Crystal record: Lu4PdPtAl2 (Pmm2)

This crystal was built from Y2PtAl (Amm2) by making a 1 + 1 superlattice of Pt and Pd (001) planes (on the ordered crystal's own axes), then replacing Y by Lu.

The geometry is from r2SCAN (VASP, 500 eV cutoff) under symmetry constraints. Values from PBEsol (VASP) and the machine-learned potential PET-OMat-S follow a separate relaxation.

Computing times, on virtual CPUs of a shared Intel Xeon server
Method | k-points | One run
r2SCAN (VASP) | 10×9×4 | 2.3 min on 12 CPUs
PBEsol (VASP) | 10×9×4 | 2.7 min on 6 CPUs
r2SCAN-L (VASP) | 10×9×4 | 14 min on 6 CPUs
PET-OMat-S | n/a | under 1 s on 1 CPU
One run is the wall time to compute the 8-atom cell from scratch, at fixed geometry with those k-points, plus any analysis of its bands, orbitals and charges, which differs between methods.

The density of states is a broadened average over interpolated bands, and can be 20% or more from the value at the Fermi level itself.

Formation energy (eV/atom): r2SCAN gives −0.784, PBEsol gives −0.703, PET-OMat-S gives −0.750
Volume per atom (Å³): r2SCAN gives 21.85, PBEsol gives 21.13, PET-OMat-S gives 21.99
Bulk modulus (GPa): PET-OMat-S gives 79
Density of states at E_F (states/eV per atom): r2SCAN gives 0.78, PBEsol gives 0.84

It has no band gap in r2SCAN.

At 0 K, PET-OMat-S finds it unstable, with imaginary vibration in a supercell of 32 atoms (down to 45i cm⁻¹).

The crystal is orthorhombic (Pmm2). Its primitive cell in extended XYZ format, in Å:
8
Lattice="0 -3.7102 0 -4.3684 0 0 0 0 -10.7851" pbc="T T T"
Al -2.184 -1.855 -9.968
Al -2.184 0 -4.569
Lu 0 -1.855 -5.364
Lu 0 0 -0.053
Lu -2.184 0 -7.61
Lu -2.184 -1.855 -2.235
Pd 0 -1.855 -8.429
Pt 0 0 -3.036